Relaxed structures: InF3

In InF3, every In atom was replaced by Al, Sc or Ga. Each began in the structure of InF3, and the atoms and the lattice relaxed within its symmetry.

InF3 (R-3c), relaxed in optB88-vdW (SIESTA) (doubtful: it relaxed to a cell whose proportions differ from the given one's by over 8%):
{"group": "R-3c", "cell": {"a": 5.188, "c": 14.872}, "sites": [["F", "18e", 0, 0.3393, 0.25], ["In", "6b", 0, 0, 0]]}

AlF3 (R-3c), relaxed in PBE (VASP):
{"group": "R-3c", "cell": {"a": 5.053, "c": 12.613}, "sites": [["Al", "6b", 0, 0, 0], ["F", "18e", 0, 0.441, 0.75]]}

AlF3 (R-3c), relaxed in optB88-vdW (SIESTA):
{"group": "R-3c", "cell": {"a": 4.823, "c": 12.692}, "sites": [["Al", "6b", 0, 0, 0], ["F", "18e", 0, 0.3885, 0.25]]}

ScF3 (R-3c), relaxed in PBE (VASP):
{"group": "R-3c", "cell": {"a": 5.75, "c": 14.098}, "sites": [["F", "18e", 0, 0.4845, 0.75], ["Sc", "6b", 0, 0, 0]]}

GaF3 (R-3c), relaxed in PBE (VASP):
{"group": "R-3c", "cell": {"a": 5.102, "c": 13.289}, "sites": [["F", "18e", 0, 0.3916, 0.75], ["Ga", "6b", 0, 0, 0]]}

GaF3 (R-3c), relaxed in optB88-vdW (SIESTA):
{"group": "R-3c", "cell": {"a": 4.899, "c": 13.338}, "sites": [["F", "18e", 0, 0.3578, 0.25], ["Ga", "6b", 0, 0, 0]]}

ScF3 (R-3c), held on the lattice of InF3, relaxed in PBE (VASP):
{"group": "R-3c", "cell": {"a": 5.543, "c": 14.623}, "sites": [["F", "18e", 0, 0.4419, 0.75], ["Sc", "6b", 0, 0, 0]]}

ScF3 (R-3c), held on the lattice of InF3, relaxed in PBEsol (GPAW):
{"group": "R-3c", "cell": {"a": 5.343, "c": 14.503}, "sites": [["F", "18e", 0, 0.4132, 0.75], ["Sc", "6b", 0, 0, 0]]}

ScF3 (R-3c), held on the lattice of InF3, relaxed in optB88-vdW (SIESTA) (doubtful: it relaxed to a cell whose proportions differ from the given one's by over 8%):
{"group": "R-3c", "cell": {"a": 5.177, "c": 14.897}, "sites": [["F", "18e", 0, 0.3786, 0.75], ["Sc", "6b", 0, 0, 0]]}
